Relaxed structures: Ta3Au

Films of Ta3Au with (110) faces were cut to different thicknesses. Each has the bulk's composition, and bare surfaces. The in-plane lattice was held at the bulk's, and all atoms relaxed.

Ta3Au (P4/mmm), relaxed in mBEEF (VASP):
{"group": "P4/mmm", "cell": {"a": 3.339, "c": 6.151}, "sites": [["Au", "1b", 0, 0, 0.5], ["Ta", "1a", 0, 0, 0], ["Ta", "2h", 0.5, 0.5, 0.2402]]}

The (110) surface of Ta3Au (P4/mmm), 4.8 Å film, relaxed in r2SCAN (VASP):
8
Lattice="6.2413 0 0 0 4.7755 0 0 0 15.3761" pbc="T T F"
Au 3.121 2.388 6.465
Ta 1.449 0 6.594
Ta 4.792 0 6.594
Ta 0 2.388 6.591
Ta 0 0 8.785
Ta 1.449 2.388 8.782
Ta 4.792 2.388 8.782
Au 3.121 0 8.911

The (110) surface of Ta3Au (P4/mmm), 4.8 Å film, relaxed in PBEsol (VASP):
8
Lattice="6.1811 0 0 0 4.7491 0 0 0 15.3761" pbc="T T F"
Au 3.091 2.375 6.473
Ta 1.45 0 6.592
Ta 4.731 0 6.592
Ta 0 2.375 6.594
Ta 0 0 8.782
Ta 1.45 2.375 8.784
Ta 4.731 2.375 8.784
Au 3.091 0 8.903

The (110) surface of Ta3Au (P4/mmm), 4.8 Å film, relaxed in mBEEF (VASP):
8
Lattice="6.1511 0 0 0 4.7213 0 0 0 15.3761" pbc="T T F"
Au 3.076 2.361 6.462
Ta 1.428 0 6.615
Ta 4.723 0 6.615
Ta 0 2.361 6.602
Ta 0 0 8.774
Ta 1.428 2.361 8.761
Ta 4.723 2.361 8.761
Au 3.076 0 8.914

The (110) surface of Ta3Au (P4/mmm), 7.1 Å film, relaxed in r2SCAN (VASP):
12
Lattice="6.2413 0 0 0 4.7755 0 0 0 17.7521" pbc="T T F"
Ta 1.412 0 6.519
Ta 4.829 0 6.519
Au 3.121 2.388 6.503
Ta 0 2.388 6.609
Ta 0 0 8.876
Au 3.121 0 8.876
Ta 1.513 2.388 8.876
Ta 4.728 2.388 8.876
Ta 0 2.388 11.143
Ta 1.412 0 11.233
Ta 4.829 0 11.233
Au 3.121 2.388 11.249

The (110) surface of Ta3Au (P4/mmm), 7.1 Å film, relaxed in PBEsol (VASP):
12
Lattice="6.1811 0 0 0 4.7491 0 0 0 17.7521" pbc="T T F"
Ta 1.416 0 6.536
Ta 4.765 0 6.536
Au 3.091 2.375 6.515
Ta 0 2.375 6.617
Ta 0 0 8.876
Au 3.091 0 8.876
Ta 1.503 2.375 8.876
Ta 4.678 2.375 8.876
Ta 0 2.375 11.135
Ta 1.416 0 11.216
Ta 4.765 0 11.216
Au 3.091 2.375 11.237

The (110) surface of Ta3Au (P4/mmm), 7.1 Å film, relaxed in mBEEF (VASP):
12
Lattice="6.1511 0 0 0 4.7213 0 0 0 17.7521" pbc="T T F"
Au 3.076 2.361 6.516
Ta 1.387 0 6.558
Ta 4.764 0 6.558
Ta 0 2.361 6.64
Ta 0 0 8.876
Au 3.076 0 8.876
Ta 1.486 2.361 8.876
Ta 4.665 2.361 8.876
Ta 0 2.361 11.112
Ta 1.387 0 11.195
Ta 4.764 0 11.195
Au 3.076 2.361 11.236

The (110) surface of Ta3Au (P4/mmm), 9.5 Å film, relaxed in r2SCAN (VASP):
16
Lattice="6.2413 0 0 0 4.7755 0 0 0 20.1282" pbc="T T F"
Au 3.121 2.388 6.425
Ta 1.441 0 6.57
Ta 4.801 0 6.57
Ta 0 2.388 6.57
Ta 1.511 2.388 8.789
Ta 4.73 2.388 8.789
Ta 0 0 8.913
Au 3.121 0 8.995
Au 3.121 2.388 11.133
Ta 0 2.388 11.215
Ta 1.511 0 11.339
Ta 4.73 0 11.339
Ta 0 0 13.558
Ta 1.441 2.388 13.558
Ta 4.801 2.388 13.558
Au 3.121 0 13.703

The (110) surface of Ta3Au (P4/mmm), 9.5 Å film, relaxed in PBEsol (VASP):
16
Lattice="6.1811 0 0 0 4.7491 0 0 0 20.1282" pbc="T T F"
Au 3.091 2.375 6.449
Ta 1.443 0 6.591
Ta 4.738 0 6.591
Ta 0 2.375 6.58
Ta 1.5 2.375 8.798
Ta 4.681 2.375 8.798
Ta 0 0 8.918
Au 3.091 0 9.004
Au 3.091 2.375 11.125
Ta 0 2.375 11.21
Ta 1.5 0 11.33
Ta 4.681 0 11.33
Ta 0 0 13.548
Ta 1.443 2.375 13.538
Ta 4.738 2.375 13.538
Au 3.091 0 13.679

The (110) surface of Ta3Au (P4/mmm), 9.5 Å film, relaxed in mBEEF (VASP):
16
Lattice="6.1511 0 0 0 4.7213 0 0 0 20.1282" pbc="T T F"
Au 3.076 2.361 6.451
Ta 1.423 0 6.621
Ta 4.728 0 6.621
Ta 0 2.361 6.611
Ta 1.481 2.361 8.799
Ta 4.67 2.361 8.799
Ta 0 0 8.923
Au 3.076 0 9.024
Au 3.076 2.361 11.104
Ta 0 2.361 11.205
Ta 1.481 0 11.329
Ta 4.67 0 11.329
Ta 0 0 13.517
Ta 1.423 2.361 13.508
Ta 4.728 2.361 13.508
Au 3.076 0 13.678
